Relaxed structures from a DFT study of Rh on Ga's site in ZnInGaO4 (R3m)

They can include metastable forms and reference structures, such as a clean host or a free molecule. Learned potentials proposed many of the starting structures, and made any amorphous part.

A periodic cell (Ga24In25O100RhZn25, charge +1, atomic moments summing to 2.9 μB), relaxed in r2SCAN:
175
Lattice="-8.2766 -4.7785 8.5883 0 9.557 8.5883 -8.2766 4.7785 -8.5883" pbc="T T T"
Ga -9.929 3.824 -6.065
Ga -6.622 3.823 -6.065
O -8.275 4.778 -6.075
Ga -8.276 6.687 -6.065
O -9.93 3.822 -4.112
O -6.622 3.823 -4.111
O -8.275 6.689 -4.112
In -11.59 4.776 -3.052
In -8.274 4.776 -3.052
In -9.931 7.65 -3.052
In -13.245 1.912 -3.037
In -9.933 1.914 -3.037
In -6.62 1.913 -3.037
In -3.31 1.912 -3.039
In -4.966 4.777 -3.041
In -6.623 7.646 -3.04
In -8.278 10.515 -3.037
O -11.587 2.872 -1.978
O -8.277 2.874 -1.968
O -4.967 2.869 -1.978
O -9.931 5.734 -1.988
O -6.626 5.733 -1.973
O -8.279 8.598 -1.977
Zn -9.987 5.767 -0.055
Zn -8.277 2.823 -0.01
Zn -11.595 2.862 -0.016
Zn -4.955 2.861 -0.016
Zn -6.579 5.76 -0.02
Zn -8.275 8.61 -0.016
O -8.287 4.791 0.543
O -13.245 1.912 0.557
O -9.942 1.908 0.56
O -6.612 1.909 0.557
O -3.306 1.909 0.556
O -11.584 4.78 0.566
O -4.961 4.774 0.558
O -9.932 7.643 0.568
O -6.622 7.654 0.562
O -8.278 10.514 0.558
Ga -11.591 -0.959 2.527
Ga -8.276 -0.959 2.527
Ga -4.961 -0.959 2.525
O -13.244 -0.002 2.512
O -9.935 -0.01 2.509
O -6.616 -0.01 2.508
O -3.307 -0.003 2.513
Ga -13.254 1.902 2.526
Ga -9.952 1.888 2.529
Ga -6.589 1.887 2.531
Ga -3.298 1.904 2.524
O -8.265 2.807 2.479
O -14.899 2.865 2.511
O -11.595 2.861 2.509
O -4.954 2.86 2.508
O -1.651 2.866 2.513
Ga -14.914 4.773 2.527
Ga -11.659 4.754 2.537
Rh -8.335 4.827 2.524
Ga -4.922 4.76 2.532
Ga -1.649 4.776 2.525
O -13.266 5.737 2.507
O -3.297 5.735 2.507
O -10.022 5.781 2.509
O -6.556 5.753 2.488
Ga -3.306 7.647 2.527
Ga -13.25 7.65 2.528
Ga -9.947 7.716 2.536
Ga -6.609 7.678 2.53
O -11.601 8.62 2.508
O -8.275 8.611 2.51
O -4.957 8.61 2.509
Ga -11.59 10.53 2.528
Ga -8.274 10.527 2.527
Ga -4.964 10.52 2.528
O -9.93 11.471 2.511
O -6.62 11.471 2.511
O -11.589 -0.954 4.478
O -8.276 -0.954 4.477
O -4.967 -0.956 4.476
O -13.244 1.913 4.479
O -9.928 1.92 4.474
O -6.623 1.916 4.478
O -3.311 1.912 4.476
O -14.9 4.777 4.479
O -11.577 4.785 4.477
O -8.279 4.784 4.485
O -4.97 4.779 4.479
O -1.655 4.78 4.477
O -13.24 7.644 4.476
O -9.931 7.632 4.476
O -6.625 7.638 4.474
O -3.311 7.644 4.477
O -11.586 10.516 4.479
O -8.278 10.514 4.479
O -4.968 10.515 4.479
In -8.277 -2.869 5.549
In -9.934 -0.007 5.549
In -14.902 8.604 5.549
In -4.96 8.607 5.549
In -1.653 8.603 5.549
In -6.62 -0.007 5.551
In -8.278 2.841 5.574
In -11.589 2.865 5.553
In -4.963 2.866 5.554
In -13.252 5.738 5.554
In -6.598 5.75 5.581
In -3.303 5.737 5.552
In -9.957 5.75 5.607
In -11.595 8.609 5.553
In -8.276 8.604 5.553
O -9.932 -1.913 6.608
O -6.622 -1.913 6.609
O -8.278 0.945 6.616
O -11.585 0.959 6.609
O -4.965 0.956 6.611
O -13.24 3.825 6.609
O -9.924 3.828 6.61
O -6.633 3.83 6.605
O -3.31 3.822 6.611
O -14.901 6.692 6.61
O -11.602 6.699 6.622
O -8.277 6.683 6.612
O -4.956 6.698 6.617
O -1.654 6.692 6.61
O -13.246 9.559 6.609
O -9.933 9.553 6.608
O -6.622 9.554 6.608
O -3.309 9.558 6.608
Zn -9.928 -1.915 8.575
Zn -6.625 -1.916 8.575
Zn -11.576 0.957 8.576
Zn -8.277 0.951 8.585
Zn -4.979 0.957 8.576
Zn -13.236 3.832 8.578
Zn -9.931 3.822 8.588
Zn -6.623 3.824 8.583
Zn -3.318 3.834 8.576
Zn -14.9 6.694 8.578
Zn -11.594 6.694 8.594
Zn -8.275 6.691 8.59
Zn -4.961 6.694 8.587
Zn -1.653 6.696 8.576
Zn -9.936 9.548 8.577
Zn -6.617 9.548 8.576
Zn -13.247 9.557 8.577
Zn -3.306 9.556 8.575
O -8.277 -2.869 9.144
O -9.931 -0.005 9.144
O -6.622 -0.005 9.145
O -11.589 2.866 9.144
O -8.275 2.865 9.141
O -4.964 2.866 9.145
O -13.248 5.737 9.146
O -9.934 5.736 9.14
O -6.618 5.735 9.141
O -3.306 5.737 9.146
O -14.9 8.603 9.143
O -11.592 8.606 9.146
O -8.276 8.604 9.144
O -4.961 8.604 9.145
O -1.653 8.603 9.144
O -8.279 0.957 11.094
Ga -8.277 2.867 11.115
O -9.93 3.823 11.091
O -6.623 3.824 11.092
Ga -9.931 5.734 11.115
Ga -6.621 5.735 11.115
O -11.586 6.69 11.095
O -8.276 6.689 11.091
O -4.967 6.692 11.095
O -8.276 2.866 13.064
O -9.933 5.735 13.064
O -6.62 5.735 13.064
O -8.277 4.779 15.196
Zn -8.276 4.779 17.163

A periodic cell (Ga8In9O36RhZn9, charge +2, net moment 4 μB), relaxed in HSE06:
63
Lattice="-4.966 -8.6013 0 4.966 -8.6013 0 -1.6553 -4.7785 8.5883" pbc="T T T"
O 1.653 -6.691 0.55
O 0.008 -15.282 0.568
O -1.648 -12.427 0.563
O 1.656 -12.426 0.631
O -3.311 -9.56 0.558
O 0.003 -9.566 0.564
O 3.304 -9.573 0.568
O -1.663 -6.687 0.585
O -0.008 -3.822 0.585
O -0.001 -17.204 2.504
Ga -0.043 -15.317 2.53
O 1.658 -14.366 2.509
O -1.664 -14.344 2.506
Ga -1.698 -12.454 2.53
Rh 1.657 -12.427 2.526
O -3.306 -11.474 2.517
O -0.025 -11.457 2.488
O 3.337 -11.458 2.51
Ga -3.308 -9.561 2.521
Ga 0.002 -9.509 2.53
Ga 3.31 -9.509 2.529
O -1.65 -8.605 2.518
O 1.657 -8.593 2.506
Ga -1.607 -6.72 2.542
Ga 1.657 -6.693 2.525
O 0.013 -5.744 2.518
Ga 0.048 -3.853 2.542
O 1.652 -12.423 4.396
O -1.66 -18.187 4.466
O -3.307 -15.295 4.478
O 0.02 -15.277 4.466
O -4.989 -12.416 4.479
O -1.626 -12.416 4.468
O -3.311 -9.56 4.466
O 0.006 -9.59 4.468
O -1.676 -6.676 4.479
In 0.003 -17.206 5.505
In -1.657 -14.333 5.526
In -3.306 -11.465 5.526
In -1.658 -8.61 5.525
In 1.651 -8.603 5.526
In 0.004 -5.738 5.543
In 1.652 -14.383 5.598
In -0.047 -11.444 5.612
In 3.349 -11.446 5.598
O -1.642 -16.256 6.58
O -3.31 -13.369 6.589
O 0.021 -13.371 6.581
O -4.95 -10.489 6.609
O -1.683 -10.498 6.614
O 1.657 -10.538 6.58
O -3.323 -7.673 6.608
O -0.011 -7.654 6.588
O -1.685 -4.763 6.588
Zn -1.732 -16.205 8.522
Zn -4.958 -10.594 8.542
Zn -3.237 -7.616 8.542
Zn -3.317 -13.381 8.565
Zn -0.001 -13.374 8.573
Zn -1.659 -10.514 8.587
Zn 1.648 -10.519 8.572
Zn -0.005 -7.644 8.565
Zn -1.651 -4.784 8.582

A periodic cell (Ga8In9O36RhZn9, charge +1, net moment 3 μB), relaxed in HSE06:
63
Lattice="-4.966 -8.6013 0 4.966 -8.6013 0 -1.6553 -4.7785 8.5883" pbc="T T T"
O -0.006 -15.297 0.559
O -1.646 -12.427 0.568
O 1.651 -12.419 0.572
O -3.308 -9.562 0.558
O 0.004 -9.568 0.569
O 3.31 -9.556 0.561
O -1.649 -6.696 0.563
O 1.655 -6.694 0.553
O 0.004 -3.829 0.564
O 0.006 -17.208 2.513
Ga -0.016 -15.313 2.525
O 1.663 -14.385 2.488
O -1.658 -14.346 2.511
Ga -1.711 -12.455 2.532
Rh 1.595 -12.386 2.525
O -3.316 -11.473 2.513
O 3.358 -11.455 2.496
O -0.064 -11.437 2.516
Ga -3.31 -9.56 2.524
Ga -0.004 -9.498 2.531
Ga 3.32 -9.535 2.526
O -1.657 -8.598 2.515
O 1.662 -8.598 2.511
Ga -1.63 -6.702 2.531
Ga 1.658 -6.694 2.523
O 0.01 -5.742 2.513
Ga 0.023 -3.843 2.533
O -1.654 -18.171 4.471
O -3.309 -15.295 4.474
O 0.009 -15.289 4.471
O -4.968 -12.426 4.482
O -1.637 -12.421 4.473
O 1.663 -12.428 4.462
O -3.305 -9.564 4.474
O 0.005 -9.579 4.471
O -1.657 -6.689 4.479
In 0.005 -17.208 5.523
In -1.655 -14.337 5.527
In -3.31 -11.469 5.542
In -1.656 -8.604 5.538
In 1.656 -8.604 5.527
In 0.004 -5.738 5.542
In 1.656 -14.364 5.563
In -0.022 -11.457 5.596
In 3.335 -11.455 5.568
O -1.649 -16.251 6.582
O -3.305 -13.38 6.593
O 0.008 -13.379 6.59
O -4.958 -10.5 6.61
O -1.667 -10.506 6.605
O 1.657 -10.521 6.591
O -3.317 -7.659 6.606
O 0.001 -7.653 6.592
O -1.67 -4.771 6.588
Zn -1.707 -16.22 8.524
Zn -3.314 -13.382 8.567
Zn 0.002 -13.38 8.572
Zn -4.965 -10.557 8.575
Zn -1.657 -10.515 8.58
Zn 1.653 -10.519 8.573
Zn -3.271 -7.627 8.567
Zn -0.003 -7.647 8.567
Zn -1.652 -4.783 8.571

A periodic cell (Ga8In9O36RhZn9, net moment 2 μB), relaxed in HSE06:
63
Lattice="-4.966 -8.6013 0 4.966 -8.6013 0 -1.6553 -4.7785 8.5883" pbc="T T T"
O 1.656 -12.428 0.508
O -0.016 -15.298 0.55
O -1.671 -12.437 0.551
O -3.311 -9.56 0.56
O 0.001 -9.541 0.55
O 3.306 -9.543 0.551
O -1.642 -6.697 0.552
O 1.652 -6.691 0.558
O 0.01 -3.835 0.552
O 0.005 -17.207 2.51
Ga -0.018 -15.314 2.527
O 1.654 -14.445 2.49
O -1.657 -14.343 2.512
Ga -1.679 -12.435 2.523
Rh 1.661 -12.429 2.527
O -3.309 -11.468 2.517
O -0.087 -11.42 2.478
O 3.403 -11.415 2.489
Ga -3.31 -9.559 2.528
Ga -0.004 -9.534 2.523
Ga 3.32 -9.533 2.527
O -1.656 -8.606 2.515
O 1.659 -8.599 2.514
Ga -1.637 -6.711 2.524
Ga 1.656 -6.692 2.526
O 0.006 -5.739 2.516
Ga 0.025 -3.832 2.524
O -1.655 -18.153 4.485
O -3.309 -15.294 4.479
O -0.007 -15.297 4.484
O -4.963 -12.431 4.48
O -1.656 -12.433 4.478
O 1.659 -12.428 4.522
O -3.313 -9.558 4.479
O 0.006 -9.555 4.477
O -1.649 -6.692 4.48
In -1.657 -14.338 5.547
In -3.311 -11.471 5.538
In -0.011 -11.463 5.549
In -1.655 -8.602 5.538
In 1.655 -8.601 5.546
In 0 -5.737 5.54
In -0.001 -17.203 5.555
In 1.655 -14.35 5.554
In 3.322 -11.463 5.555
O -1.662 -16.245 6.606
O -3.315 -13.379 6.596
O -0.002 -13.378 6.595
O -4.963 -10.515 6.603
O -1.661 -10.511 6.593
O 1.652 -10.514 6.596
O -3.308 -7.648 6.603
O -0.003 -7.644 6.596
O -1.654 -4.78 6.598
Zn -1.677 -16.237 8.587
Zn -3.314 -13.382 8.568
Zn -0.002 -13.376 8.567
Zn -4.968 -10.538 8.583
Zn -1.655 -10.516 8.567
Zn 1.648 -10.518 8.568
Zn -3.292 -7.635 8.584
Zn -0.002 -7.646 8.568
Zn -1.655 -4.781 8.571

A periodic cell (Ga8In9O36RhZn9, charge -1, net moment 1 μB), relaxed in HSE06:
63
Lattice="-4.966 -8.6013 0 4.966 -8.6013 0 -1.6553 -4.7785 8.5883" pbc="T T T"
Zn -3.336 -5.79 0.014
Zn -1.623 -2.822 0.015
Zn 0.043 -11.496 0.079
O -0.066 -15.301 0.517
O 1.737 -12.475 0.459
O -1.663 -12.446 0.538
O 0.013 -9.543 0.538
O 3.283 -9.5 0.517
O -1.639 -6.708 0.542
O 0.02 -3.832 0.543
O -3.321 -9.554 0.56
O 1.623 -6.673 0.557
O -0.007 -17.201 2.506
Ga -0.069 -15.325 2.531
O 1.583 -14.588 2.485
O -1.687 -14.34 2.516
Rh 1.829 -12.528 2.5
Ga -1.644 -12.42 2.518
O -3.295 -11.463 2.509
O -0.089 -11.418 2.487
O 3.488 -11.283 2.486
Ga -3.319 -9.554 2.532
Ga 0.001 -9.57 2.518
Ga 3.303 -9.483 2.532
O -1.654 -8.62 2.509
O 1.642 -8.573 2.516
Ga -1.672 -6.718 2.521
Ga 1.621 -6.672 2.53
O -0.024 -5.722 2.521
Ga 0.012 -3.796 2.521
O -1.667 -18.111 4.517
O -3.321 -15.287 4.493
O -0.049 -15.308 4.516
O 1.725 -12.467 4.523
O -4.95 -12.43 4.479
O -1.667 -12.443 4.481
O -3.327 -9.55 4.484
O 0.009 -9.54 4.482
O -1.643 -6.705 4.479
In 1.654 -14.353 5.537
In -3.307 -11.47 5.538
In 0.013 -11.478 5.466
In 3.323 -11.462 5.537
In -1.654 -8.606 5.539
In -0.005 -5.733 5.54
In -0.011 -17.197 5.599
In -1.664 -14.341 5.576
In 1.654 -8.594 5.577
O -3.319 -13.377 6.608
O -0.002 -13.359 6.58
O -4.967 -10.531 6.602
O -1.651 -10.516 6.576
O 1.635 -10.524 6.58
O -3.296 -7.638 6.603
O -0.008 -7.642 6.608
O -1.636 -4.791 6.598
O -1.67 -16.24 6.657
Zn -0.016 -13.348 8.548
Zn 1.618 -10.519 8.549
Zn -4.953 -16.244 8.583
Zn -3.309 -13.397 8.583
Zn 3.3 -13.377 8.561
Zn -1.676 -10.503 8.551

A periodic cell (Ga8In9O36RhZn9, charge -2), relaxed in HSE06:
63
Lattice="-4.966 -8.6013 0 4.966 -8.6013 0 -1.6553 -4.7785 8.5883" pbc="T T T"
Zn -3.312 -11.468 0.02
Zn -1.659 -8.605 0.02
Zn -3.344 -5.806 0.024
Zn -1.613 -2.808 0.026
Zn 0.087 -11.521 0.178
O 1.793 -12.507 0.431
O -0.09 -15.302 0.494
O -1.672 -12.453 0.528
O 0.014 -9.533 0.528
O 3.272 -9.479 0.495
O -1.63 -6.695 0.521
O 1.634 -6.68 0.528
O 0.015 -3.846 0.522
O -3.328 -9.55 0.563
O -0.028 -17.189 2.503
Ga -0.114 -15.322 2.539
O 1.516 -14.627 2.475
O -1.703 -14.332 2.516
Rh 2.123 -12.696 2.487
Ga -1.694 -12.399 2.513
O -3.36 -11.468 2.5
O -0.171 -11.371 2.493
O 3.491 -11.205 2.477
Ga -3.331 -9.547 2.534
Ga -0.043 -9.538 2.513
Ga 3.279 -9.446 2.54
O -1.682 -8.561 2.5
O 1.627 -8.565 2.516
Ga 1.647 -6.687 2.531
Ga -1.682 -6.581 2.514
O 0.059 -5.77 2.534
Ga -0.108 -3.856 2.514
O -1.665 -18.087 4.54
O -3.29 -15.305 4.527
O -0.068 -15.322 4.54
O -1.685 -12.457 4.481
O 1.779 -12.497 4.513
O -4.947 -12.439 4.485
O -3.331 -9.547 4.485
O 0.012 -9.519 4.481
O -1.635 -6.703 4.486
In 0.037 -11.491 5.379
In 1.665 -14.352 5.526
In -3.309 -11.474 5.534
In 3.328 -11.471 5.526
In -1.651 -8.603 5.534
In 0.002 -5.736 5.537
In -0.012 -17.198 5.638
In -1.662 -14.347 5.617
In 1.661 -8.593 5.617
O -1.635 -10.526 6.545
O -3.32 -13.376 6.623
O 0.006 -13.345 6.556
O -4.969 -10.545 6.6
O 1.628 -10.538 6.556
O -3.285 -7.629 6.601
O -0.009 -7.641 6.622
O -1.62 -4.8 6.606
O -1.66 -16.245 6.718
Zn -0.023 -13.34 8.525
Zn -1.668 -10.508 8.529
Zn 1.607 -10.516 8.525
Zn 3.296 -13.375 8.559

A periodic cell (Ga8In9O36RhZn9, charge +2, net moment 4 μB), relaxed in DD-RSH-CAM:
63
Lattice="-4.966 -8.6013 0 4.966 -8.6013 0 -1.6553 -4.7785 8.5883" pbc="T T T"
Zn -0.003 -5.735 0
O 0.002 -15.287 0.578
O -1.653 -12.431 0.574
O -3.313 -9.558 0.571
O 0.004 -9.559 0.574
O 3.305 -9.565 0.578
O -1.657 -6.692 0.595
O 1.653 -6.691 0.559
O -0.001 -3.825 0.595
O 1.656 -12.426 0.654
O -0.002 -17.203 2.513
Ga -0.044 -15.319 2.532
O 1.656 -14.371 2.503
O -1.664 -14.345 2.513
Ga -1.698 -12.454 2.532
Rh 1.655 -12.426 2.516
O -3.305 -11.474 2.522
O -0.029 -11.454 2.49
O 3.341 -11.455 2.504
Ga -3.309 -9.56 2.527
Ga 0.002 -9.508 2.531
Ga 3.311 -9.508 2.532
O -1.65 -8.606 2.522
O 1.657 -8.592 2.512
Ga -1.607 -6.721 2.542
Ga 1.657 -6.693 2.526
O 0.014 -5.744 2.522
Ga 0.049 -3.852 2.543
O 1.655 -12.425 4.351
O -1.657 -18.183 4.469
O -3.307 -15.295 4.477
O 0.019 -15.28 4.469
O -4.987 -12.416 4.478
O -1.63 -12.417 4.469
O -3.313 -9.558 4.472
O 0.005 -9.586 4.469
O -1.675 -6.679 4.477
In 0 -17.204 5.511
In -1.659 -14.334 5.522
In -3.308 -11.468 5.525
In -1.655 -8.606 5.524
In 1.651 -8.602 5.522
In 0.003 -5.739 5.538
In 1.654 -14.39 5.596
In -0.051 -11.44 5.608
In 3.356 -11.443 5.596
O -1.646 -16.254 6.575
O -3.311 -13.37 6.578
O 0.028 -13.367 6.558
O -4.951 -10.492 6.604
O -1.683 -10.498 6.6
O 1.657 -10.546 6.559
O -3.322 -7.672 6.604
O -0.009 -7.652 6.578
O -1.691 -4.759 6.568
Zn -1.75 -16.195 8.524
Zn -4.957 -10.614 8.549
Zn -3.22 -7.606 8.549
Zn -3.317 -13.382 8.57
Zn 0 -13.372 8.571
Zn 1.646 -10.521 8.572
Zn -0.003 -7.643 8.57
Zn -1.653 -4.782 8.583

A periodic cell (Ga8In9O36RhZn9, charge +1, net moment 3 μB), relaxed in DD-RSH-CAM:
63
Lattice="-4.966 -8.6013 0 4.966 -8.6013 0 -1.6553 -4.7785 8.5883" pbc="T T T"
O -0.006 -15.296 0.571
O -1.647 -12.426 0.578
O 1.653 -12.422 0.59
O -3.309 -9.561 0.568
O 0.003 -9.567 0.579
O 3.31 -9.556 0.572
O -1.648 -6.697 0.574
O 1.655 -6.693 0.564
O 0.005 -3.829 0.574
O 0.005 -17.207 2.513
Ga -0.018 -15.314 2.529
O 1.662 -14.386 2.49
O -1.658 -14.346 2.511
Ga -1.71 -12.455 2.534
Rh 1.6 -12.39 2.528
O -3.314 -11.472 2.514
O 3.357 -11.454 2.497
O -0.054 -11.442 2.516
Ga -3.31 -9.56 2.527
Ga -0.003 -9.499 2.533
Ga 3.32 -9.533 2.529
O -1.656 -8.6 2.515
O 1.661 -8.597 2.512
Ga -1.629 -6.705 2.534
Ga 1.657 -6.694 2.526
O 0.009 -5.742 2.514
Ga 0.026 -3.843 2.535
O -1.653 -18.17 4.47
O -3.309 -15.295 4.474
O 0.009 -15.29 4.47
O -4.968 -12.425 4.48
O -1.64 -12.421 4.471
O 1.664 -12.429 4.452
O -3.306 -9.563 4.473
O 0.003 -9.576 4.47
O -1.658 -6.69 4.478
In 0.004 -17.207 5.519
In -1.655 -14.337 5.521
In -3.311 -11.468 5.536
In -1.657 -8.604 5.533
In 1.656 -8.605 5.521
In 0.002 -5.737 5.534
In 1.655 -14.366 5.559
In -0.024 -11.455 5.587
In 3.336 -11.454 5.562
O -1.651 -16.25 6.574
O -3.306 -13.379 6.582
O 0.009 -13.376 6.578
O -4.959 -10.501 6.601
O -1.667 -10.507 6.594
O 1.655 -10.524 6.579
O -3.318 -7.659 6.597
O 0 -7.652 6.581
O -1.672 -4.77 6.575
Zn -1.707 -16.22 8.529
Zn -3.314 -13.382 8.571
Zn 0.002 -13.379 8.576
Zn -4.964 -10.562 8.579
Zn -1.656 -10.515 8.584
Zn 1.652 -10.519 8.577
Zn -3.267 -7.626 8.571
Zn -0.002 -7.646 8.571
Zn -1.653 -4.783 8.575

A periodic cell (Ga8In9O36RhZn9, net moment 2 μB), relaxed in DD-RSH-CAM:
63
Lattice="-4.966 -8.6013 0 4.966 -8.6013 0 -1.6553 -4.7785 8.5883" pbc="T T T"
Zn -0.019 -11.46 0.003
Zn -3.312 -5.756 0.002
Zn -1.639 -2.859 0.003
O 1.656 -12.427 0.539
O -0.016 -15.298 0.557
O -1.671 -12.437 0.558
O -3.311 -9.56 0.568
O 0.001 -9.541 0.557
O 3.306 -9.543 0.557
O -1.642 -6.697 0.56
O 1.652 -6.691 0.567
O 0.011 -3.835 0.56
O 0.004 -17.207 2.508
Ga -0.016 -15.315 2.527
O 1.654 -14.448 2.485
O -1.657 -14.342 2.512
Ga -1.679 -12.433 2.524
O -3.309 -11.469 2.515
O -0.09 -11.418 2.474
O 3.406 -11.414 2.484
Ga -3.31 -9.559 2.529
Ga -0.006 -9.535 2.523
Ga 3.321 -9.534 2.527
O -1.656 -8.606 2.514
O 1.659 -8.6 2.512
Ga -1.639 -6.712 2.525
Ga 1.656 -6.693 2.528
O 0.005 -5.739 2.515
Ga 0.026 -3.829 2.525
Rh 1.66 -12.429 2.556
O -1.655 -18.154 4.483
O -3.309 -15.295 4.477
O -0.005 -15.297 4.483
O -4.965 -12.43 4.479
O -1.655 -12.432 4.476
O 1.659 -12.428 4.528
O -3.313 -9.558 4.476
O 0.005 -9.556 4.475
O -1.651 -6.692 4.478
In -0.002 -17.204 5.547
In -1.657 -14.338 5.539
In -3.311 -11.47 5.531
In -0.015 -11.461 5.548
In -1.655 -8.603 5.532
In 1.655 -8.602 5.538
In 0 -5.737 5.532
In 1.655 -14.355 5.555
In 3.325 -11.461 5.555
O -1.661 -16.246 6.595
O -3.315 -13.379 6.583
O -0.003 -13.377 6.584
O -4.962 -10.512 6.595
O -1.663 -10.51 6.584
O 1.651 -10.514 6.585
O -3.31 -7.651 6.595
O -0.003 -7.644 6.583
O -1.655 -4.78 6.587
Zn -3.313 -13.382 8.57
Zn -0.002 -13.376 8.571
Zn -1.654 -10.516 8.572
Zn 1.648 -10.517 8.572
Zn -0.002 -7.646 8.57
Zn -1.655 -4.781 8.574

A periodic cell (Ga8In9O36RhZn9, charge -1, net moment 1 μB), relaxed in DD-RSH-CAM:
63
Lattice="-4.966 -8.6013 0 4.966 -8.6013 0 -1.6553 -4.7785 8.5883" pbc="T T T"
Zn -3.328 -5.779 0.018
Zn -1.628 -2.834 0.019
Zn 0.027 -11.487 0.079
O -0.055 -15.3 0.526
O -1.671 -12.451 0.547
O 1.721 -12.465 0.474
O 0.014 -9.534 0.546
O 3.289 -9.509 0.526
O -3.319 -9.554 0.568
O -1.636 -6.706 0.552
O 1.631 -6.678 0.567
O 0.021 -3.835 0.552
O -0.007 -17.2 2.504
Ga -0.055 -15.325 2.533
O 1.597 -14.593 2.486
O -1.68 -14.342 2.515
Rh 1.795 -12.508 2.51
Ga -1.655 -12.419 2.521
O -3.299 -11.461 2.507
O -0.131 -11.394 2.482
O 3.501 -11.292 2.486
Ga -3.319 -9.554 2.534
Ga -0.005 -9.563 2.522
Ga 3.31 -9.495 2.533
O -1.657 -8.618 2.507
O 1.647 -8.579 2.515
Ga -1.668 -6.724 2.525
Ga 1.63 -6.677 2.533
O -0.019 -5.725 2.519
Ga 0.021 -3.797 2.525
O -1.666 -18.116 4.515
O -3.32 -15.288 4.492
O -0.044 -15.306 4.514
O 1.717 -12.463 4.535
O -4.949 -12.432 4.481
O -1.669 -12.443 4.483
O -3.325 -9.551 4.48
O 0.008 -9.54 4.484
O -1.641 -6.704 4.481
In 1.655 -14.353 5.534
In -3.309 -11.469 5.533
In 0.006 -11.475 5.47
In 3.323 -11.463 5.534
In -1.655 -8.605 5.534
In -0.003 -5.734 5.535
In -0.011 -17.197 5.585
In -1.661 -14.34 5.565
In 1.655 -8.596 5.565
O -1.67 -16.24 6.639
O -3.316 -13.379 6.596
O -0.003 -13.361 6.573
O -4.968 -10.528 6.59
O -1.657 -10.513 6.57
O 1.636 -10.523 6.573
O -3.299 -7.638 6.591
O -0.005 -7.643 6.596
O -1.634 -4.792 6.59
Zn -4.956 -16.246 8.584
Zn -3.308 -13.393 8.584
Zn -0.008 -13.354 8.554
Zn 3.301 -13.376 8.565
Zn -1.668 -10.508 8.558
Zn 1.627 -10.522 8.554

A periodic cell (Ga8In9O36RhZn9, charge -2), relaxed in DD-RSH-CAM:
63
Lattice="-4.966 -8.6013 0 4.966 -8.6013 0 -1.6553 -4.7785 8.5883" pbc="T T T"
Zn -3.314 -11.469 0.022
Zn -1.658 -8.602 0.022
Zn -3.334 -5.791 0.026
Zn -1.62 -2.822 0.027
Zn 0.069 -11.511 0.187
O 1.78 -12.499 0.439
O -0.078 -15.302 0.501
O -1.683 -12.464 0.538
O 0.018 -9.518 0.537
O 3.279 -9.489 0.501
O -1.629 -6.693 0.534
O 1.638 -6.683 0.536
O 0.014 -3.849 0.534
O -3.327 -9.55 0.573
O -0.027 -17.189 2.499
Ga -0.103 -15.324 2.539
O 1.527 -14.637 2.477
O -1.698 -14.337 2.514
Rh 2.126 -12.698 2.499
Ga -1.705 -12.399 2.517
O -3.361 -11.468 2.5
O -0.231 -11.337 2.484
O 3.506 -11.21 2.479
Ga -3.327 -9.549 2.536
Ga -0.048 -9.53 2.517
Ga 3.286 -9.455 2.539
O -1.682 -8.56 2.5
O 1.634 -8.566 2.514
Ga 1.648 -6.688 2.531
Ga -1.681 -6.595 2.519
O 0.057 -5.768 2.53
Ga -0.096 -3.85 2.52
O -1.666 -18.093 4.536
O -3.297 -15.301 4.522
O -0.064 -15.317 4.536
O -1.686 -12.463 4.484
O 1.777 -12.497 4.54
O -4.95 -12.444 4.489
O -3.333 -9.546 4.481
O 0.017 -9.514 4.484
O -1.632 -6.697 4.489
In 0.026 -11.485 5.381
In 1.664 -14.357 5.529
In -3.306 -11.474 5.525
In 3.332 -11.468 5.529
In -1.65 -8.605 5.524
In 0.005 -5.739 5.541
In -0.017 -17.195 5.624
In -1.664 -14.352 5.605
In 1.664 -8.588 5.604
O 0.001 -13.348 6.546
O -1.645 -10.52 6.539
O 1.627 -10.532 6.546
O -3.317 -13.375 6.612
O -4.963 -10.541 6.585
O -3.286 -7.637 6.585
O -0.009 -7.645 6.612
O -1.618 -4.801 6.6
O -1.66 -16.246 6.7
Zn -0.012 -13.345 8.527
Zn -1.664 -10.51 8.533
Zn 1.616 -10.524 8.527
Zn 3.295 -13.373 8.563
